Relaxed structures: BaCuSb

In BaCuSb, a fraction x of the Ba atoms was replaced by Sr. Every composition used one cell of 12 atoms with 4 of these sites, and the atoms and the lattice relaxed.

BaCuSb (Cmcm), relaxed in r2SCAN:
{"group": "Cmcm", "cell": {"a": 4.596, "b": 7.958, "c": 9.59}, "sites": [["Ba", "4a", 0, 0, 0], ["Cu", "4c", 0, 0.3333, 0.25], ["Sb", "4c", 0, 0.3333, 0.75]]}

BaCuSb (Cmcm), relaxed in PBEsol:
{"group": "Cmcm", "cell": {"a": 4.533, "b": 7.856, "c": 9.439}, "sites": [["Ba", "4a", 0, 0, 0], ["Cu", "4c", 0, 0.3335, 0.25], ["Sb", "4c", 0, 0.3334, 0.75]]}

BaCuSb (Cmcm), relaxed in HISS:
{"group": "Cmcm", "cell": {"a": 4.63, "b": 8.017, "c": 9.491}, "sites": [["Ba", "4a", 0, 0, 0], ["Cu", "4c", 0, 0.3333, 0.25], ["Sb", "4c", 0, 0.3334, 0.75]]}

BaCuSb (Cmcm), relaxed in HSE06:
{"group": "Cmcm", "cell": {"a": 4.635, "b": 8.026, "c": 9.499}, "sites": [["Ba", "4a", 0, 0, 0], ["Cu", "4c", 0, 0.3333, 0.25], ["Sb", "4c", 0, 0.3334, 0.75]]}

Ba3SrCu4Sb4 (C2/m), relaxed in PBEsol:
{"group": "C2/m", "cell": {"a": 20.132, "b": 4.517, "c": 7.828, "beta": 112.88}, "sites": [["Ba", "2d", 0, 0.5, 0.5], ["Ba", "4i", 0.2496, 0.5, 0.7488], ["Cu", "4i", 0.1215, 0, 0.4541], ["Cu", "4i", 0.1223, 0.5, 0.9564], ["Sb", "4i", 0.1216, 0.5, 0.2855], ["Sb", "4i", 0.1235, 0, 0.7927], ["Sr", "2a", 0, 0, 0]]}

Ba3SrCu4Sb4 (C2/m), relaxed in HISS:
{"group": "C2/m", "cell": {"a": 20.302, "b": 4.608, "c": 7.981, "beta": 113.14}, "sites": [["Ba", "2d", 0, 0.5, 0.5], ["Ba", "4i", 0.2497, 0.5, 0.7496], ["Cu", "4i", 0.1212, 0, 0.4532], ["Cu", "4i", 0.1219, 0.5, 0.9561], ["Sb", "4i", 0.1218, 0.5, 0.2857], ["Sb", "4i", 0.1235, 0, 0.7927], ["Sr", "2a", 0, 0, 0]]}

Ba3SrCu4Sb4 (C2/m), relaxed in HSE06:
{"group": "C2/m", "cell": {"a": 20.317, "b": 4.613, "c": 7.991, "beta": 113.15}, "sites": [["Ba", "2d", 0, 0.5, 0.5], ["Ba", "4i", 0.2497, 0.5, 0.7496], ["Cu", "4i", 0.1212, 0, 0.4532], ["Cu", "4i", 0.1218, 0.5, 0.956], ["Sb", "4i", 0.1218, 0.5, 0.2857], ["Sb", "4i", 0.1234, 0, 0.7927], ["Sr", "2a", 0, 0, 0]]}

BaSrCu2Sb2 (Imm2), relaxed in PBEsol:
{"group": "Imm2", "cell": {"a": 4.501, "b": 18.231, "c": 7.798}, "sites": [["Ba", "4d", 0, 0.1246, 0.999], ["Cu", "2a", 0, 0, 0.3346], ["Cu", "2b", 0, 0.5, 0.3318], ["Cu", "4d", 0, 0.251, 0.6671], ["Sb", "2a", 0, 0, 0.662], ["Sb", "2b", 0, 0.5, 0.6721], ["Sb", "4d", 0, 0.2484, 0.334], ["Sr", "4d", 0, 0.3746, 0.9997]]}

BaSrCu2Sb2 (Imm2), relaxed in HISS:
{"group": "Imm2", "cell": {"a": 4.585, "b": 18.365, "c": 7.944}, "sites": [["Ba", "4d", 0, 0.1247, 0.0002], ["Cu", "2a", 0, 0, 0.6649], ["Cu", "2b", 0, 0.5, 0.6689], ["Cu", "4d", 0, 0.2507, 0.3328], ["Sb", "2a", 0, 0, 0.3381], ["Sb", "2b", 0, 0.5, 0.3276], ["Sb", "4d", 0, 0.2486, 0.6661], ["Sr", "4d", 0, 0.3747, 0.0011]]}

BaSrCu2Sb2 (Imm2), relaxed in HSE06:
{"group": "Imm2", "cell": {"a": 4.591, "b": 18.373, "c": 7.954}, "sites": [["Ba", "4d", 0, 0.1247, 0.0003], ["Cu", "2a", 0, 0, 0.6649], ["Cu", "2b", 0, 0.5, 0.6689], ["Cu", "4d", 0, 0.2506, 0.3329], ["Sb", "2a", 0, 0, 0.3381], ["Sb", "2b", 0, 0.5, 0.3277], ["Sb", "4d", 0, 0.2486, 0.6661], ["Sr", "4d", 0, 0.3747, 0.001]]}

BaSr3Cu4Sb4 (C2/m), relaxed in PBEsol:
{"group": "C2/m", "cell": {"a": 19.468, "b": 4.484, "c": 7.766, "beta": 113.5}, "sites": [["Ba", "2d", 0, 0.5, 0.5], ["Cu", "4i", 0.1284, 0, 0.4611], ["Cu", "4i", 0.1297, 0.5, 0.9635], ["Sb", "4i", 0.1272, 0.5, 0.2914], ["Sb", "4i", 0.1284, 0, 0.7976], ["Sr", "2a", 0, 0, 0], ["Sr", "4i", 0.2496, 0.5, 0.7494]]}

BaSr3Cu4Sb4 (C2/m), relaxed in HISS:
{"group": "C2/m", "cell": {"a": 19.665, "b": 4.562, "c": 7.902, "beta": 113.67}, "sites": [["Ba", "2d", 0, 0.5, 0.5], ["Cu", "4i", 0.129, 0, 0.4615], ["Cu", "4i", 0.1297, 0.5, 0.9637], ["Sb", "4i", 0.1272, 0.5, 0.2914], ["Sb", "4i", 0.1283, 0, 0.7975], ["Sr", "2a", 0, 0, 0], ["Sr", "4i", 0.2497, 0.5, 0.7503]]}

BaSr3Cu4Sb4 (C2/m), relaxed in HSE06:
{"group": "C2/m", "cell": {"a": 19.675, "b": 4.569, "c": 7.913, "beta": 113.7}, "sites": [["Ba", "2d", 0, 0.5, 0.5], ["Cu", "4i", 0.1291, 0, 0.4615], ["Cu", "4i", 0.1297, 0.5, 0.9637], ["Sb", "4i", 0.1272, 0.5, 0.2914], ["Sb", "4i", 0.1283, 0, 0.7975], ["Sr", "2a", 0, 0, 0], ["Sr", "4i", 0.2497, 0.5, 0.7503]]}

SrCuSb (P63/mmc), relaxed in HISS:
{"group": "P6_3/mmc", "cell": {"a": 4.538, "c": 8.834}, "sites": [["Cu", "2d", "1/3", "2/3", 0.75], ["Sb", "2c", "1/3", "2/3", 0.25], ["Sr", "2a", 0, 0, 0]]}
